Crystal record: K2SnAs2 (Ibam)

This crystal was modelled from Cs2SnAs2 (Ibam) by replacing Cs by K.

The geometry is from r2SCAN (VASP, 450 eV cutoff) under symmetry constraints. Single-point runs followed with the hybrid HSE06@PBE (GPAW). Values from PBEsol (VASP) and the machine-learned potential PET-MAD-S 1.6 follow a separate relaxation.

Computing times, on virtual CPUs of a shared Intel Xeon server
Method | k-points | One run
r2SCAN (VASP) | 5×5×5 | not given
r2SCAN (GPAW) | 5×5×5 | 11 min on 6 CPUs
PBEsol (VASP) | 5×5×5 | not given
SCAN (VASP) | 5×5×5 | not given
HSE06@PBE (GPAW) | 3×3×3 | 5.2 min on 4 CPUs
PET-MAD-S 1.6 | n/a | under 1 s on 1 CPU
One run is the wall time to compute the 10-atom cell from scratch, at fixed geometry with those k-points, plus any analysis of its bands, orbitals and charges, which differs between methods.

Property | r2SCAN | HSE06@PBE | PBEsol | PET-MAD-S 1.6
Band gap (eV) | 1.32 | 1.54 | 0.86 | n/a
Formation energy (eV/atom) | −0.543 | n/a | −0.392 | −0.540
Volume per atom (Å³) | 33.97 | n/a | 33.33 | 34.10
Harmonic-mean electron mass (m_e) | n/a | n/a | 0.157 | n/a
Harmonic-mean hole mass (m_e) | 1.39 | n/a | 1.24 | n/a

In r2SCAN the gap is indirect; the valence edge is mainly As p; the conduction edge is mainly As s, As p and Sn s.

At 0 K, PET-MAD-S 1.6 finds almost no stiffness against one strain.

data_K2SnAs2
_symmetry_space_group_name_H-M 'Ibam'
_symmetry_Int_Tables_number 72
_cell_length_a 7.254
_cell_length_b 13.521
_cell_length_c 6.926
_cell_angle_alpha 90
_cell_angle_beta 90
_cell_angle_gamma 90
loop_
_atom_site_label
_atom_site_fract_x
_atom_site_fract_y
_atom_site_fract_z
As1 0.3115 0.1069 0
Sn1 0 0.5 0.25
K1 0.3408 0.356 0